Crystal record: TiPt4 (R-3m)

TiPt4 was derived from NbAu4 (R-3m) by replacing Au by Ni, then replacing Nb by Ti, then replacing Ni by Pt.

Method
r2SCAN: meta-GGA DFT (our DFT code), gave the structure
HSE06: hybrid DFT (our DFT code), relaxed for itself
PBEsol: plane-wave DFT (our DFT code), relaxed for itself
SevenNet-0: machine-learned potential, relaxed for itself

Computing times, on virtual CPUs of a shared AMD EPYC server
Method | k-points | One run
r2SCAN (our DFT code) | 15×15×15 | 2.2 min on 1 CPU
PBEsol (our DFT code) | 15×15×15 | 69 s on 1 CPU
mBEEF (VASP) | 15×15×15 | not given
r2SCAN+rVV10 (our DFT code) | 15×15×15 | 56 s on 1 CPU
HISS (our DFT code) | 14×14×14 | 67 s on 16 CPUs
HSE06 (our DFT code) | 14×14×14 | 40 s on 16 CPUs
SevenNet-0 | n/a | under 1 s on 1 CPU
PBEsol+DMFT (w2dynamics) | 14×14×14 | not given
One run is the wall time to compute the 5-atom cell from scratch, at fixed geometry with those k-points, plus any analysis of its bands, orbitals and charges, which differs between methods. DMFT's k-points and times are for primitive cells, which can have fewer atoms, and one run covers its bands and all the iterations of its loop.

HSE06 tends to make a metal's bands too wide and its moments too large, so a GGA is often nearer to measurement. The density of states is a broadened average over interpolated bands, and can be 20% or more from the value at the Fermi level itself.

Structure
The crystal is trigonal, R-3m (No. 166, hexagonal axes), with a = 2.792 Å, c = 34.065 Å. Its sites are Ti 3a (0, 0, 0); Pt 6c (0, 0, 0.2007), 6c (0, 0, 0.3957).

Stability
At 0 K, SevenNet-0 finds no imaginary vibration in a supercell of 80 atoms.

Properties
Property | Method and value
Formation energy (eV/atom) | r2SCAN gives −0.383, HSE06 gives −0.421, PBEsol gives −0.366, SevenNet-0 gives −0.359
Volume per atom (Å³) | r2SCAN gives 15.34, HSE06 gives 15.21, PBEsol gives 15.03, SevenNet-0 gives 15.49
Bulk modulus (GPa) | SevenNet-0 gives 155
Density of states within 0.4 eV of E_F (states/eV per atom) | r2SCAN gives 0.98, HSE06 gives 0.72, PBEsol gives 1.02

It has no band gap in r2SCAN, and the states at the Fermi level are mainly Pt d and Ti d. It has none in HISS or HSE06 either. The force field EAM disagrees on the bulk modulus, giving 219 GPa. Dynamical mean-field theory (PBEsol+DMFT in w2dynamics; U = 3.7 eV and J = 0.57 eV on Ti d) describes the paramagnet at 600 K. Such results depend on U and J. The paramagnet is a Fermi liquid. It has a mass enhancement of 1.0 and no large unscreened d moment.